Relaxed structures: HfPtS4

In HfPtS4, every Hf atom was replaced by Ti, Zr or Sn. Each began in the structure of HfPtS4, and the atoms and the lattice relaxed within its symmetry.

TiPtS4 (P2/m), held on the lattice of HfPtS4, relaxed in PBE+D3(BJ) (VASP):
{"group": "P2/m", "cell": {"a": 5.634, "b": 3.59, "c": 5.862, "beta": 92.29}, "sites": [["Pt", "1f", 0, 0.5, 0.5], ["S", "2m", 0.2378, 0, 0.6626], ["S", "2n", 0.2482, 0.5, 0.1712], ["Ti", "1a", 0, 0, 0]]}
